Relaxed structures from a DFT study of interstitial Pd in Y2O3 (Ia-3)

They can include metastable forms and reference structures, such as a clean host or a free molecule. Learned potentials proposed many of the starting structures, and made any amorphous part.

A periodic cell (O48PdY32), relaxed in r2SCAN:
81
Lattice="0 0 -10.6087 0 10.6087 0 10.6087 0 0" pbc="T T T"
Y 7.98 7.618 -10.606
Y 10.593 10.597 -10.59
O 3.816 1.364 -9.633
O 6.811 3.926 -9.61
O 1.507 6.675 -9.561
O 9.093 9.244 -9.533
O 9.56 1.489 -9.213
O 1.058 3.802 -9.237
O 3.926 4.272 -9.15
O 6.368 6.798 -9.243
O 4.257 9.092 -9.245
O 6.682 1.03 -9.143
O 9.265 6.36 -9.132
O 1.363 9.545 -9.136
Y 5.298 2.658 -8.418
Y 0.001 7.963 -8.298
Y 2.324 5.293 -7.963
Y 7.648 5.335 -7.984
Y 2.969 10.581 -8
Y 8.262 0.026 -7.91
Y 0.029 2.639 -7.622
Y 5.309 7.928 -7.633
O 1.348 1.01 -6.806
O 4.061 1.467 -6.822
O 6.41 3.966 -6.792
O 9.289 4.29 -6.802
O 3.942 6.321 -6.794
O 6.652 9.53 -6.763
O 1.058 6.799 -6.69
O 9.56 9.118 -6.68
O 6.821 6.697 -6.355
O 3.771 9.178 -6.387
O 9.155 1.399 -6.328
O 1.519 3.917 -6.348
Pd 5.716 2.195 -5.761
Y 2.633 2.292 -5.292
Y 8.126 3.07 -5.284
Y 0.052 5.323 -5.303
Y 5.339 5.312 -5.294
Y 2.654 7.582 -5.306
Y 7.983 8.283 -5.301
Y 0.009 10.596 -5.302
Y 5.211 10.37 -5.2
O 9.147 6.675 -4.266
O 1.517 9.219 -4.261
O 6.908 1.36 -4.173
O 3.806 3.926 -4.24
O 1.033 1.48 -3.913
O 9.656 3.85 -3.894
O 4.282 6.808 -3.929
O 6.387 9.05 -3.885
O 3.909 0.992 -3.762
O 6.733 4.291 -3.791
O 1.405 6.343 -3.805
O 9.255 9.548 -3.799
Y 5.333 2.638 -2.976
Y 0.02 7.951 -2.997
Y 3.017 5.297 -2.65
Y 8.337 5.316 -2.635
Y 2.29 10.595 -2.627
Y 7.648 10.581 -2.627
Y 0.017 2.644 -2.283
Y 5.318 7.925 -2.279
O 9.244 1.033 -1.479
O 1.399 4.26 -1.498
O 6.71 6.342 -1.483
O 3.926 9.536 -1.501
O 6.358 1.473 -1.365
O 4.284 3.806 -1.38
O 9.589 6.804 -1.373
O 1.031 9.105 -1.367
O 1.482 1.372 -1.022
O 9.14 3.92 -1.033
O 3.822 6.67 -1.038
O 6.804 9.211 -1.031
Y 7.971 2.295 -0.005
Y 2.657 2.998 -0.019
Y 0.024 5.304 -0.001
Y 5.323 5.304 -0.015
Y 2.649 8.284 -0.01
Y 5.308 10.584 -0.015

A periodic cell (O48PdY32, charge -1, atomic moments summing to 0.6 μB), relaxed in r2SCAN:
81
Lattice="0 0 -10.6087 0 10.6087 0 10.6087 0 0" pbc="T T T"
Y 2.586 3.01 -10.571
Y 5.295 5.332 -10.607
Y 7.958 7.638 -10.59
O 4.046 1.523 -9.819
O 6.83 3.98 -9.591
O 1.502 6.727 -9.569
O 9.137 9.259 -9.572
O 9.524 1.53 -9.252
O 0.967 3.944 -9.233
O 6.329 6.839 -9.221
O 4.229 9.236 -9.187
O 1.363 9.555 -9.192
O 6.73 1.061 -9.134
O 3.912 4.297 -9.125
O 9.236 6.405 -9.097
Y 2.833 0.363 -8.4
Y 5.352 2.697 -8.36
Y 0.038 8.003 -8.273
Y 8.319 0.014 -7.977
Y 2.281 5.31 -7.967
Y 7.623 5.343 -7.962
Y 0.041 2.637 -7.684
Y 5.266 7.992 -7.575
O 1.329 1.024 -6.782
O 4.284 1.574 -6.782
O 9.235 4.269 -6.826
O 3.91 6.287 -6.796
O 6.702 9.59 -6.837
O 6.377 3.835 -6.705
O 1.013 6.75 -6.673
O 9.551 9.126 -6.665
O 9.114 1.391 -6.357
O 1.491 3.909 -6.352
O 6.785 6.698 -6.348
Pd 2.507 10.053 -6.025
O 4.183 8.872 -5.819
Y 5.359 0.051 -5.34
Y 2.676 2.311 -5.324
Y 7.968 3.014 -5.33
Y 5.313 5.282 -5.314
Y 10.585 5.273 -5.318
Y 7.943 8.303 -5.307
Y 10.524 0.015 -5.248
Y 2.641 7.42 -5.222
O 6.84 1.402 -4.264
O 3.815 3.911 -4.266
O 9.103 6.677 -4.269
O 1.463 9.125 -4.142
O 1.044 1.5 -3.938
O 9.554 3.805 -3.934
O 4.292 6.682 -3.859
O 6.401 9.146 -3.913
O 3.972 1.077 -3.801
O 6.692 4.266 -3.821
O 1.347 6.256 -3.762
O 9.226 9.545 -3.784
Y 5.32 2.663 -2.979
Y 10.601 7.939 -2.968
Y 7.633 0.017 -2.659
Y 8.291 5.314 -2.654
Y 2.341 10.601 -2.672
Y 3.019 5.263 -2.612
Y 0.019 2.674 -2.323
Y 5.318 7.961 -2.342
O 9.255 1.082 -1.516
O 1.367 4.279 -1.47
O 6.682 6.359 -1.492
O 3.962 9.565 -1.503
O 6.397 1.502 -1.4
O 4.279 3.828 -1.375
O 9.531 6.821 -1.369
O 1.053 9.125 -1.367
O 1.526 1.397 -1.131
O 9.125 3.96 -1.058
O 6.841 9.228 -1.07
O 3.816 6.697 -1.032
Y 0.043 0.074 0.001
Y 7.974 2.343 -0.021
Y 10.598 5.362 -0.002
Y 2.668 8.321 -0.011
Y 5.392 10.603 -0.025

A periodic cell (O48PdY32, charge -1, atomic moments summing to 0.6 μB), relaxed in r2SCAN:
81
Lattice="0 0 -10.6087 0 10.6087 0 10.6087 0 0" pbc="T T T"
Y 10.585 0.032 -10.569
Y 7.825 2.225 -10.59
Y 2.678 2.974 -10.608
Y 5.316 5.294 -10.585
Y 7.92 7.638 -10.58
Y 5.248 10.569 -10.587
Pd 10.177 3.41 -10.09
O 3.802 1.358 -9.548
O 6.776 3.885 -9.543
O 9.091 9.239 -9.532
O 1.567 6.682 -9.44
O 9.272 6.42 -9.16
O 6.365 6.776 -9.204
O 4.242 9.08 -9.219
O 6.633 0.994 -9.085
O 9.514 1.392 -9.093
O 3.966 4.274 -9.085
O 1.366 9.563 -9.109
O 1.32 3.554 -8.967
Y 5.284 2.647 -8.274
Y 0.003 7.962 -8.257
Y 7.683 5.271 -7.997
Y 2.318 5.255 -7.889
Y 2.983 10.588 -7.942
Y 8.272 10.57 -7.906
Y 5.296 7.924 -7.606
Y 10.607 2.584 -7.441
O 9.221 4.237 -6.755
O 3.928 6.327 -6.769
O 6.653 9.531 -6.764
O 1.385 0.973 -6.711
O 4.246 1.482 -6.656
O 6.35 3.799 -6.677
O 1.034 6.782 -6.664
O 9.55 9.095 -6.647
O 6.818 6.65 -6.352
O 9.086 1.332 -6.251
O 3.807 9.215 -6.34
O 1.473 3.903 -6.227
Y 7.931 2.991 -5.274
Y 5.3 5.292 -5.299
Y 10.592 5.301 -5.278
Y 2.649 7.595 -5.3
Y 7.949 8.273 -5.274
Y 5.284 10.59 -5.284
Y 2.647 2.29 -5.245
Y 10.593 10.569 -5.238
O 9.119 6.681 -4.259
O 6.769 1.369 -4.242
O 3.807 3.929 -4.245
O 1.509 9.216 -4.24
O 1.01 1.482 -3.889
O 9.54 3.805 -3.917
O 1.392 6.32 -3.889
O 4.269 6.809 -3.918
O 6.339 9.104 -3.912
O 3.914 1.033 -3.784
O 6.655 4.256 -3.811
O 9.218 9.545 -3.776
Y 5.275 2.66 -2.985
Y 0.071 7.924 -2.967
Y 8.239 5.326 -2.671
Y 2.283 0.011 -2.624
Y 2.971 5.382 -2.593
Y 7.594 10.587 -2.641
Y 10.568 2.662 -2.281
Y 5.296 7.949 -2.287
O 9.181 1.022 -1.46
O 1.401 4.232 -1.54
O 6.658 6.353 -1.486
O 3.891 9.551 -1.489
O 6.268 1.45 -1.377
O 4.276 3.829 -1.367
O 9.408 6.91 -1.448
O 0.976 9.223 -1.364
O 8.95 3.929 -1.129
O 1.506 1.376 -1.033
O 3.9 6.694 -0.987
O 6.762 9.236 -1.023
Y 0.203 5.744 -0.272
Y 2.592 8.267 -0.062

A periodic cell (O48PdY32, charge -2), relaxed in r2SCAN:
81
Lattice="0 0 -10.6087 0 10.6087 0 10.6087 0 0" pbc="T T T"
Y 2.704 3.004 -10.599
Y 10.605 5.297 -10.605
Y 0.401 0.252 -10.491
Y 7.739 7.439 -10.495
Y 5.544 10.394 -10.427
O 6.83 3.893 -9.598
O 1.496 6.671 -9.57
O 3.823 1.343 -9.538
O 9.663 1.585 -9.215
O 1.073 3.803 -9.216
O 4.143 9.07 -9.187
O 3.919 4.237 -9.115
O 9.193 6.35 -9.081
O 6.179 6.506 -9.143
O 6.86 9.065 -9.127
O 1.416 9.565 -9.05
O 6.715 1.2 -9.04
Y 0.017 7.957 -8.362
Y 5.303 2.653 -8.295
Y 2.339 5.324 -7.953
Y 8.2 10.546 -8.004
Y 7.591 5.241 -7.935
Y 3.054 10.596 -7.917
Y 5.489 8.067 -7.697
Y 0.012 2.67 -7.565
O 1.416 1.062 -6.816
O 9.249 4.279 -6.766
O 3.937 6.324 -6.783
O 9.579 9.101 -6.761
O 4.29 1.5 -6.656
O 6.358 3.795 -6.66
O 1.05 6.832 -6.712
O 6.75 9.67 -6.578
O 9.148 1.393 -6.315
O 1.523 3.969 -6.319
O 6.856 6.691 -6.335
O 3.878 9.237 -6.315
Y 0.028 10.602 -5.35
Y 2.688 2.33 -5.309
Y 7.984 2.989 -5.286
Y 5.32 5.328 -5.318
Y 0.01 5.372 -5.297
Y 2.688 7.62 -5.333
Y 7.992 8.321 -5.286
Y 5.336 0.002 -5.245
O 3.847 3.931 -4.258
O 1.528 9.238 -4.28
O 6.834 1.391 -4.227
O 9.149 6.715 -4.224
O 1.077 1.496 -3.989
O 9.599 3.857 -3.944
O 4.262 6.793 -3.947
O 6.367 9.096 -3.922
O 3.968 1.086 -3.799
O 6.706 4.259 -3.804
O 1.388 6.383 -3.794
O 9.282 9.58 -3.849
Y 5.359 2.629 -2.958
Y 10.608 8.025 -2.878
Y 3.002 5.306 -2.669
Y 2.404 10.595 -2.685
Y 8.331 5.313 -2.639
Y 7.683 10.607 -2.644
Y 0.061 2.695 -2.375
Y 5.312 7.942 -2.339
O 9.321 1.186 -1.599
O 1.403 4.311 -1.471
O 6.64 6.264 -1.5
O 4.008 9.536 -1.468
O 4.251 3.767 -1.401
O 9.582 6.73 -1.378
O 1.21 9.194 -1.382
O 6.397 1.427 -1.341
O 1.665 1.491 -1.215
O 6.811 9.121 -1.227
O 3.808 6.644 -1.055
O 9.144 3.941 -1.045
Y 8.027 2.276 -0.009
Y 5.287 5.205 -0.018
Y 2.697 8.278 -0.011
Pd 8.828 9.708 -0.015

A periodic cell (O48PdY32, charge -3, atomic moments summing to 0.6 μB), relaxed in r2SCAN:
81
Lattice="0 0 -10.6087 0 10.6087 0 10.6087 0 0" pbc="T T T"
Y 2.622 3.008 -10.565
Y 5.255 0.058 -10.503
Y 0.07 5.354 -10.539
Y 2.61 8.361 -10.544
O 3.755 1.435 -9.461
O 1.506 6.743 -9.464
O 9.019 9.241 -9.482
O 6.805 3.962 -9.355
O 6.359 6.846 -9.301
O 9.558 1.504 -9.216
O 1.079 3.858 -9.162
O 6.645 1.129 -9.057
O 3.934 4.303 -9.108
O 9.23 6.412 -9.12
O 4.192 9.166 -9.145
O 1.292 9.624 -9.07
Y 10.554 8 -8.262
Y 5.283 2.728 -8.231
Y 2.938 0.052 -7.902
Y 8.272 0.061 -7.947
Y 2.336 5.345 -7.916
Y 7.616 5.402 -7.947
Y 10.599 2.676 -7.62
Y 5.3 8.018 -7.622
O 9.241 4.308 -6.811
O 3.915 6.438 -6.8
O 6.655 9.628 -6.778
O 1.366 1.109 -6.747
O 6.307 3.899 -6.657
O 1.007 6.824 -6.672
O 4.229 1.571 -6.634
O 9.537 9.152 -6.649
O 9.112 1.419 -6.362
O 6.775 6.771 -6.374
O 1.524 3.969 -6.313
O 3.789 9.309 -6.31
Y 5.321 0.139 -5.266
Y 10.571 0.055 -5.288
Y 7.949 3.044 -5.34
Y 0.006 5.35 -5.275
Y 5.316 5.418 -5.266
Y 2.568 7.701 -5.307
Y 2.691 2.38 -5.219
Y 7.903 8.319 -5.217
O 9.161 6.713 -4.303
O 6.841 1.46 -4.218
O 3.876 4.008 -4.213
O 1.429 9.283 -4.232
O 6.804 4.35 -4.02
O 4.1 6.966 -3.966
O 1.057 1.531 -3.906
O 9.649 3.752 -3.944
O 6.29 9.277 -3.923
O 9.188 9.646 -3.888
O 3.911 1.056 -3.769
O 1.329 6.387 -3.776
Y 10.47 8.029 -2.923
Y 5.507 2.845 -2.828
Y 2.258 0.064 -2.622
Y 2.991 5.397 -2.61
Y 8.494 5.068 -2.548
Pd 6.244 6.149 -2.479
Y 7.629 10.546 -2.525
Y 5.03 8.321 -2.402
Y 0.068 2.662 -2.244
O 9.183 1.17 -1.523
O 1.406 4.317 -1.465
O 6.828 3.957 -1.403
O 9.598 6.663 -1.361
O 1.052 9.117 -1.358
O 6.274 1.344 -1.349
O 4.099 3.795 -1.338
O 3.766 9.784 -1.304
O 1.439 1.387 -0.992
O 3.709 6.783 -1.027
O 6.575 9.246 -0.954
O 9.405 3.863 -0.858
Y 7.836 2.475 -0.092
Y 5.402 5.188 -0.059
Y 7.973 7.726 -0.145
Y 10.438 10.569 -0.066

A periodic cell (O48PdY32), relaxed in r2SCAN:
81
Lattice="0 0 -10.6087 0 10.6087 0 10.6087 0 0" pbc="T T T"
Y 2.704 3.049 -10.606
Y 0.016 5.268 -10.594
Y 5.3 5.273 -10.604
Y 7.911 7.443 -10.582
Y 2.671 8.27 -10.586
Y 5.309 10.594 -10.6
Y 0.389 0.235 -10.466
O 3.772 1.359 -9.563
O 6.799 3.897 -9.569
O 1.49 6.667 -9.547
O 8.859 8.968 -9.254
O 9.625 1.54 -9.179
O 1.077 3.785 -9.21
O 6.305 6.722 -9.197
O 4.271 9.102 -9.209
O 6.669 1.053 -9.079
O 3.937 4.263 -9.096
O 9.235 6.223 -9.106
O 1.385 9.519 -9.031
Y 5.303 2.641 -8.293
Y 10.574 7.902 -8.27
Y 8.285 0.011 -7.902
Y 2.313 5.305 -7.934
Y 7.601 5.262 -7.936
Y 3.026 10.589 -7.912
Y 0.006 2.684 -7.555
Y 5.321 7.939 -7.597
O 1.392 1.05 -6.805
O 9.227 4.279 -6.75
O 3.925 6.347 -6.783
O 6.682 9.563 -6.773
O 4.265 1.483 -6.681
O 6.336 3.794 -6.674
O 1.039 6.788 -6.662
O 9.6 9.111 -6.629
O 9.131 1.392 -6.304
O 1.501 3.948 -6.311
O 6.808 6.669 -6.334
O 3.817 9.215 -6.322
Y 2.663 2.313 -5.305
Y 7.959 3.009 -5.293
Y 0 5.337 -5.266
Y 5.301 5.304 -5.298
Y 2.636 7.61 -5.284
Y 7.976 8.288 -5.3
Y 0.011 10.608 -5.295
Y 5.298 10.604 -5.313
O 6.777 1.392 -4.296
O 3.812 3.928 -4.256
O 9.12 6.703 -4.219
O 1.487 9.23 -4.235
O 1.067 1.503 -3.945
O 9.575 3.825 -3.922
O 4.248 6.788 -3.931
O 6.33 9.102 -3.938
O 3.946 1.046 -3.819
O 6.69 4.263 -3.812
O 1.362 6.381 -3.766
O 9.215 9.579 -3.821
Y 5.308 2.662 -3.002
Y 10.585 8.015 -2.908
Y 2.992 5.312 -2.655
Y 2.349 10.602 -2.679
Y 7.55 10.602 -2.746
Y 8.314 5.29 -2.647
Y 0.037 2.684 -2.345
Y 5.282 7.932 -2.306
O 9.281 1.107 -1.588
O 1.397 4.28 -1.487
O 6.66 6.282 -1.502
O 3.929 9.558 -1.485
O 6.338 1.484 -1.388
O 4.276 3.818 -1.387
O 9.575 6.755 -1.352
O 1.106 9.191 -1.313
O 1.625 1.469 -1.132
O 9.133 3.912 -1.042
O 3.805 6.667 -1.031
O 6.687 9.129 -1.045
Pd 8.678 10.094 -0.38
Y 7.978 2.296 -0.001

A periodic cell (O48PdY32, charge -4), relaxed in r2SCAN:
81
Lattice="0 0 -10.6087 0 10.6087 0 10.6087 0 0" pbc="T T T"
Y 7.704 7.477 -10.476
Y 0.468 0.336 -10.413
Y 2.608 2.931 -10.435
Y 5.569 10.414 -10.424
O 4.072 1.361 -9.649
O 6.828 3.907 -9.609
O 1.497 6.702 -9.582
O 9.576 1.583 -9.215
O 0.977 3.996 -9.183
O 4.136 9.112 -9.203
O 3.898 4.241 -9.089
O 9.168 6.381 -9.092
O 6.141 6.505 -9.136
O 6.835 9.056 -9.108
O 1.425 9.49 -9.054
O 6.764 1.209 -9.033
Y 0.019 7.973 -8.36
Y 5.336 2.656 -8.312
Y 2.985 0.157 -8.056
Y 8.214 10.538 -8.031
Y 7.605 5.248 -7.94
Y 2.315 5.339 -7.948
Y 0.174 2.55 -7.661
Y 5.441 8.094 -7.696
O 9.255 4.282 -6.784
O 3.933 6.334 -6.772
O 4.299 1.527 -6.678
O 6.377 3.808 -6.662
O 1.047 6.823 -6.699
O 9.575 9.085 -6.736
O 1.454 0.952 -6.624
O 6.753 9.674 -6.576
O 9.18 1.367 -6.328
O 1.539 3.943 -6.308
O 6.838 6.694 -6.336
O 3.866 9.236 -6.304
Y 5.308 0 -5.284
Y 2.686 2.303 -5.294
Y 8.02 2.973 -5.329
Y 0.005 5.333 -5.325
Y 5.315 5.317 -5.321
Y 2.685 7.633 -5.332
Y 7.98 8.316 -5.291
Y 0.017 10.596 -5.306
O 3.853 3.923 -4.252
O 6.837 1.388 -4.247
O 9.142 6.696 -4.246
O 1.512 9.214 -4.248
O 1.062 1.499 -3.949
O 9.594 3.846 -3.945
O 4.258 6.777 -3.94
O 6.347 9.093 -3.932
O 3.97 1.074 -3.801
O 6.711 4.251 -3.819
O 1.385 6.353 -3.791
O 9.259 9.546 -3.819
Y 5.352 2.626 -2.954
Y 0.004 8.008 -2.881
Y 2.397 10.592 -2.669
Y 7.671 10.606 -2.65
Y 2.994 5.268 -2.639
Y 8.319 5.315 -2.648
Y 0.066 2.7 -2.361
Y 5.303 7.939 -2.34
O 9.303 1.197 -1.622
O 6.625 6.258 -1.499
O 4.02 9.538 -1.481
O 6.412 1.424 -1.361
O 4.259 3.753 -1.399
O 1.383 4.313 -1.446
O 9.547 6.752 -1.401
O 1.224 9.167 -1.391
O 1.674 1.492 -1.25
O 6.822 9.111 -1.242
O 9.129 3.959 -1.052
O 3.802 6.641 -1.058
Pd 8.937 9.685 -0.053
Y 8.027 2.281 -0.013
Y 5.252 5.187 -0.02
Y 10.589 5.341 -0.002
Y 2.695 8.287 -0.002

A periodic cell (O48PdY32, charge -3, atomic moments summing to 0.6 μB), relaxed in r2SCAN:
81
Lattice="0 0 -10.6087 0 10.6087 0 10.6087 0 0" pbc="T T T"
Y 2.638 2.94 -10.497
Y 7.722 7.46 -10.481
Y 0.454 0.313 -10.433
Y 5.562 10.404 -10.427
O 4.001 1.343 -9.602
O 6.83 3.899 -9.603
O 1.494 6.694 -9.576
O 9.598 1.589 -9.214
O 1.02 3.932 -9.199
O 4.138 9.094 -9.195
O 3.902 4.224 -9.091
O 9.177 6.361 -9.085
O 6.158 6.502 -9.137
O 6.844 9.056 -9.116
O 6.751 1.202 -9.038
O 1.419 9.509 -9.049
Y 0.006 7.967 -8.364
Y 5.333 2.651 -8.304
Y 3.008 0.086 -8.007
Y 2.327 5.341 -7.952
Y 8.214 10.536 -8.022
Y 7.6 5.242 -7.935
Y 5.464 8.081 -7.697
Y 0.097 2.602 -7.625
O 9.268 4.259 -6.79
O 3.937 6.333 -6.776
O 1.431 1.011 -6.698
O 4.285 1.525 -6.672
O 6.373 3.802 -6.657
O 1.046 6.83 -6.708
O 9.576 9.089 -6.743
O 6.749 9.674 -6.579
O 9.165 1.382 -6.324
O 1.54 3.954 -6.322
O 6.85 6.692 -6.334
O 3.853 9.258 -6.334
Y 5.317 0.004 -5.271
Y 2.685 2.317 -5.294
Y 8.003 2.981 -5.305
Y 0.011 5.35 -5.315
Y 5.319 5.325 -5.317
Y 2.688 7.63 -5.338
Y 7.983 8.32 -5.287
Y 0.02 10.598 -5.324
O 1.52 9.224 -4.265
O 6.831 1.39 -4.239
O 3.85 3.93 -4.249
O 9.148 6.704 -4.241
O 1.067 1.496 -3.966
O 9.6 3.853 -3.947
O 4.26 6.79 -3.945
O 6.35 9.099 -3.929
O 3.97 1.08 -3.802
O 6.707 4.255 -3.807
O 1.388 6.364 -3.798
O 9.268 9.561 -3.832
Y 5.35 2.63 -2.95
Y 0.003 8.017 -2.879
Y 2.403 10.589 -2.679
Y 2.998 5.287 -2.649
Y 8.326 5.317 -2.644
Y 7.676 10.606 -2.645
Y 0.065 2.699 -2.367
Y 5.309 7.939 -2.337
O 9.318 1.19 -1.609
O 1.396 4.307 -1.451
O 6.631 6.255 -1.491
O 4.016 9.533 -1.479
O 6.405 1.426 -1.354
O 4.235 3.744 -1.38
O 9.565 6.744 -1.396
O 1.213 9.189 -1.383
O 1.673 1.487 -1.248
O 6.823 9.111 -1.236
O 9.135 3.953 -1.051
O 3.807 6.639 -1.052
Y 8.026 2.278 -0.018
Y 5.263 5.189 -0.013
Y 10.594 5.327 -0.003
Y 2.692 8.286 -0.009
Pd 8.885 9.703 -0.031

A periodic cell (O48PdY32, charge -1, atomic moments summing to 0.8 μB), relaxed in r2SCAN:
81
Lattice="0 0 -10.6087 0 10.6087 0 10.6087 0 0" pbc="T T T"
Y 8.007 2.297 -10.592
Y 2.707 2.999 -10.602
Y 0.357 0.206 -10.527
Y 7.772 7.415 -10.547
Y 5.533 10.426 -10.446
O 6.824 3.909 -9.593
O 1.502 6.668 -9.563
O 3.828 1.34 -9.544
O 9.648 1.549 -9.194
O 1.072 3.797 -9.222
O 6.21 6.544 -9.18
O 4.189 9.081 -9.2
O 7.029 9.1 -9.171
O 3.918 4.24 -9.121
O 9.209 6.382 -9.095
O 1.393 9.548 -9.056
O 6.704 1.208 -9.026
Y 5.294 2.663 -8.283
Y 0.04 7.924 -8.303
Y 2.353 5.316 -7.951
Y 8.209 0.005 -7.927
Y 7.601 5.255 -7.942
Y 3.05 10.597 -7.921
Y 5.521 8.076 -7.714
Y 0.023 2.671 -7.568
O 1.417 1.056 -6.807
O 9.255 4.282 -6.775
O 3.957 6.341 -6.804
O 9.576 9.119 -6.766
O 4.278 1.502 -6.655
O 6.365 3.811 -6.669
O 1.056 6.823 -6.703
O 6.741 9.677 -6.587
O 6.861 6.703 -6.354
O 9.155 1.397 -6.298
O 1.529 3.961 -6.322
O 3.882 9.234 -6.335
Y 2.685 2.326 -5.296
Y 7.979 3.003 -5.292
Y 0.02 5.345 -5.288
Y 5.325 5.334 -5.326
Y 2.707 7.619 -5.338
Y 7.989 8.317 -5.287
Y 0.042 10.605 -5.333
Y 5.314 0.004 -5.25
O 3.854 3.931 -4.266
O 1.536 9.231 -4.269
O 6.828 1.395 -4.24
O 9.153 6.705 -4.233
O 1.071 1.49 -3.957
O 4.264 6.79 -3.952
O 9.602 3.835 -3.932
O 6.362 9.101 -3.931
O 3.959 1.082 -3.787
O 6.711 4.264 -3.812
O 1.393 6.375 -3.801
O 9.28 9.576 -3.845
Y 5.354 2.64 -2.967
Y 0.01 7.999 -2.914
Y 3.004 5.297 -2.676
Y 8.333 5.303 -2.651
Y 2.397 10.592 -2.673
Y 7.654 10.602 -2.68
Y 0.043 2.672 -2.344
Y 5.299 7.938 -2.342
O 9.333 1.08 -1.498
O 1.394 4.287 -1.487
O 6.644 6.26 -1.508
O 3.992 9.539 -1.465
O 4.252 3.769 -1.401
O 9.579 6.742 -1.373
O 1.159 9.179 -1.359
O 6.408 1.438 -1.345
O 1.636 1.46 -1.162
O 6.8 9.117 -1.242
O 3.802 6.646 -1.061
O 9.145 3.922 -1.046
Y 5.28 5.215 -0.021
Y 0.012 5.294 0
Y 2.701 8.277 -0.004
Pd 8.65 9.836 -0.005

A periodic cell (O96PdY64, charge +2, atomic moments summing to 1.9 μB), relaxed in r2SCAN:
161
Lattice="-10.6087 -10.6087 0 -10.6087 0 -10.6087 0 -10.6087 -10.6087" pbc="T T T"
O -12.154 -12.001 -20.091
O -14.787 -14.368 -19.825
O -17.283 -16.935 -19.73
Y -13.601 -16.081 -18.574
Pd -13.261 -13.261 -18.565
Y -12.92 -10.441 -18.557
Y -16.081 -13.269 -18.225
Y -10.586 -7.937 -18.211
O -14.52 -11.735 -17.459
O -17.305 -14.893 -17.389
O -9.238 -9.586 -17.401
O -16.964 -19.722 -17.296
O -14.866 -17.426 -17.289
O -11.735 -12.154 -17.306
O -19.723 -17.296 -16.954
O -14.368 -14.52 -17.039
O -12.085 -9.217 -16.932
Y -13.248 -18.242 -15.89
Y -15.92 -15.937 -15.9
Y -18.584 -13.615 -15.891
Y -10.595 -10.601 -15.889
Y -7.955 -8.305 -15.915
Y -13.27 -12.92 -15.746
O -14.426 -19.837 -14.871
O -17.397 -17.285 -14.885
O -9.12 -11.987 -14.873
O -14.426 -9.238 -14.891
O -12.108 -14.542 -14.847
O -11.646 -17.407 -14.535
O -16.935 -14.425 -14.543
O -14.894 -12.085 -14.522
O -9.58 -9.125 -14.542
O -11.649 -6.799 -14.53
O -14.534 -16.953 -14.425
O -19.834 -14.872 -14.419
O -9.23 -14.876 -14.419
O -11.984 -11.655 -14.4
O -6.69 -9.559 -14.423
Y -15.919 -18.568 -13.605
Y -10.586 -13.273 -13.585
Y -18.217 -15.911 -13.259
Y -8.3 -10.603 -13.258
Y -2.996 -10.597 -13.28
Y -12.907 -5.327 -13.28
Y -12.917 -15.925 -13.242
Y -13.615 -10.586 -13.242
Y -10.603 -18.562 -12.917
Y -15.919 -13.263 -12.903
Y -5.327 -13.248 -12.937
Y -10.61 -7.958 -12.913
O -11.987 -20.177 -12.097
O -9.223 -16.962 -12.099
O -14.534 -14.867 -12.106
O -17.297 -11.649 -12.103
O -6.683 -11.646 -12.103
O -11.991 -9.557 -12.104
O -9.237 -6.333 -12.093
O -11.646 -14.425 -11.982
O -20.195 -12.096 -11.979
O -9.566 -12.095 -11.99
O -14.873 -9.114 -11.992
O -4.267 -9.115 -11.987
O -6.354 -6.794 -11.995
O -11.628 -3.828 -12
O -12.095 -17.294 -11.651
O -17.409 -14.53 -11.66
O -14.422 -11.982 -11.654
O -3.805 -11.98 -11.675
O -9.119 -9.223 -11.658
O -6.793 -14.535 -11.649
O -12.096 -6.675 -11.631
Y -13.252 -2.993 -10.776
Y -10.602 -21.193 -10.622
Y -7.958 -18.217 -10.607
Y -15.911 -15.909 -10.611
Y -10.607 -15.911 -10.604
Y -13.258 -13.601 -10.606
Y -18.546 -12.907 -10.631
Y -7.975 -12.917 -10.621
Y -15.912 -10.61 -10.608
Y -10.613 -10.607 -10.607
Y -5.31 -10.602 -10.615
Y -13.259 -8.314 -10.615
Y -2.664 -8.28 -10.632
Y -7.954 -7.613 -10.615
Y -10.585 -5.318 -10.616
O -9.112 -14.534 -9.562
O -12.103 -11.983 -9.565
O -17.408 -9.225 -9.568
O -6.798 -9.23 -9.572
O -14.437 -6.696 -9.59
O -3.817 -6.677 -9.572
O -9.095 -3.928 -9.562
O -9.558 -17.409 -9.226
O -14.869 -14.419 -9.234
O -16.958 -12.1 -9.236
O -6.37 -12.109 -9.238
O -11.655 -9.112 -9.229
O -1.047 -9.095 -9.233
O -9.569 -6.793 -9.23
O -11.983 -14.869 -9.114
O -9.236 -11.646 -9.122
O -14.54 -9.564 -9.118
O -3.933 -9.543 -9.109
O -6.685 -6.347 -9.122
O -12.002 -4.178 -9.063
O -9.217 -1.02 -9.133
Y -10.612 -13.258 -8.297
Y -15.936 -7.975 -8.311
Y -5.316 -7.938 -8.3
Y -10.441 -2.643 -8.297
Y -8.315 -15.919 -7.958
Y -18.207 -10.603 -7.955
Y -12.921 -10.611 -7.954
Y -7.633 -10.585 -7.969
Y -2.992 -5.301 -7.96
Y -8.28 -5.327 -7.944
Y -10.597 -7.975 -7.613
Y -5.301 -2.655 -7.616
O -14.539 -11.653 -6.799
O -9.228 -9.566 -6.791
O -11.98 -6.37 -6.804
O -1.373 -6.349 -6.796
O -6.677 -4.267 -6.792
O -9.564 -14.422 -6.678
O -11.653 -12.103 -6.679
O -6.345 -9.12 -6.683
O -4.258 -6.801 -6.684
O -9.543 -3.804 -6.675
O -6.818 -11.985 -6.352
O -6.801 -1.379 -6.351
O -12.096 -9.236 -6.342
O -9.115 -6.683 -6.342
O -3.81 -3.93 -6.349
Y -13.264 -12.92 -5.308
Y -10.611 -10.613 -5.303
Y -5.328 -10.595 -5.297
Y -7.959 -8.3 -5.299
Y -2.654 -7.598 -5.299
Y -10.602 -5.311 -5.298
Y -5.3 -5.306 -5.307
Y -0.001 -5.303 -5.306
Y -7.938 -2.996 -5.292
Y -5.306 -0.002 -5.309
O -9.113 -11.991 -4.254
O -6.794 -6.69 -4.255
O -1.491 -3.931 -4.26
O -9.559 -9.118 -3.919
O -6.347 -3.817 -3.924
O -4.267 -1.487 -3.932
O -11.988 -11.655 -3.808
O -6.676 -9.58 -3.821
O -3.922 -6.355 -3.809
Y -10.603 -13.259 -3.01
Y -5.303 -7.955 -3
Y -8.305 -10.61 -2.654
Y -7.613 -5.31 -2.655
O -3.929 -4.257 -1.514
O -6.333 -6.788 -1.371
O -9.125 -9.237 -1.028
Y -5.318 -5.311 -0.024
